Relaxed structures: In2Te5

In In2Te5, every In atom was replaced by Al or Ga. Each began in the structure of In2Te5, and the atoms and the lattice relaxed within its symmetry.

In2Te5 (I4/m), relaxed in r2SCAN:
{"group": "I4/m", "cell": {"a": 8.252, "c": 7.423}, "sites": [["In", "4d", 0, 0.5, 0.25], ["Te", "2a", 0, 0, 0], ["Te", "8h", 0.1812, 0.6859, 0.5]]}

Al2Te5 (I4/m), relaxed in r2SCAN:
{"group": "I4/m", "cell": {"a": 8.205, "c": 6.91}, "sites": [["Al", "4d", 0, 0.5, 0.25], ["Te", "2a", 0, 0, 0], ["Te", "8h", 0.1721, 0.6739, 0.5]]}

Al2Te5 (I4/m), held on the lattice of In2Te5, relaxed in r2SCAN:
{"group": "I4/m", "cell": {"a": 8.252, "c": 7.423}, "sites": [["Al", "4d", 0, 0.5, 0.25], ["Te", "2a", 0, 0, 0], ["Te", "8h", 0.165, 0.3307, 0]]}

Al2Te5 (I4/m), held on the lattice of In2Te5, relaxed in PBEsol:
{"group": "I4/m", "cell": {"a": 7.984, "c": 7.291}, "sites": [["Al", "4d", 0, 0.5, 0.25], ["Te", "2a", 0, 0, 0], ["Te", "8h", 0.1681, 0.6812, 0.5]]}
